Relaxed structures: RbBr

In RbBr, every Br atom was replaced by Cl or I. Each began in the structure of RbBr, and the atoms and the lattice relaxed within its symmetry.

RbCl (Fm-3m), held on the lattice of RbBr, relaxed in PBEsol (VASP):
{"group": "Fm-3m", "cell": {"a": 6.846}, "sites": [["Cl", "4b", 0, 0, 0.5], ["Rb", "4a", 0, 0, 0]]}
